Gd2SiMoO8 (I-4)

The starting structure is that of Gd2GeMoO8 (I-4), with Ge replaced by Si.

The geometry is from PBEsol (VASP, 520 eV cutoff) under symmetry constraints. Values from the machine-learned potential CHGNet 0.3.0 follow a separate relaxation.

Computing times, on virtual CPUs of a shared server
Method | k-points | One run
PBEsol (VASP) | 5×5×5 | 7.3 min on 8 CPUs
CHGNet 0.3.0 | n/a | under 1 s on 1 CPU
One run is the wall time to compute the 12-atom cell from scratch, at fixed geometry with those k-points, plus any analysis of its bands, orbitals and charges, which differs between methods.

A machine-learned potential finds that this structure, once disturbed, distorts and gains at least 6 meV per atom. PBEsol: Without U the 4f levels lie too near the Fermi level. Bulk Gd2SiMoO8 was computed with parallel spins. At its relaxed geometry under PBEsol, one antiparallel start ends within 15 meV per magnetic atom, so the true order is left open.

Property | PBEsol | CHGNet 0.3.0
Band gap (eV) | 2.32 | n/a
Formation energy (eV/atom) | −2.998 | n/a
Spin moment per atom (μB) | 1.17 | n/a
Volume per atom (Å³) | 11.82 | 12.41

In PBEsol the valence edge is mainly O p; the conduction edge is mainly Mo d and O p.

At 0 K, CHGNet 0.3.0 finds a vibration that is very soft or unstable.

The crystal is tetragonal (I-4). Its primitive cell in fractional coordinates:
a, b, c = 5.065, 5.065, 6.589 Å; α, β, γ = 112.6°, 112.6°, 90°
O 0.4885 0.0609 0.6658
O 0.1773 0.6049 0.6658
O 0.8162 0.2298 0.1621
O 0.3459 0.9323 0.1621
O 0.7702 0.6541 0.8379
O 0.0677 0.1838 0.8379
O 0.3951 0.5115 0.3342
O 0.9391 0.8227 0.3342
Si 0.25 0.75 0.5
Mo 0 0 0
Gd 0.75 0.25 0.5
Gd 0.5 0.5 0

Gd has 8 O at 2.32 to 2.44 Å; Si has 4 O at 1.67 Å; Mo has 4 O at 1.78 Å.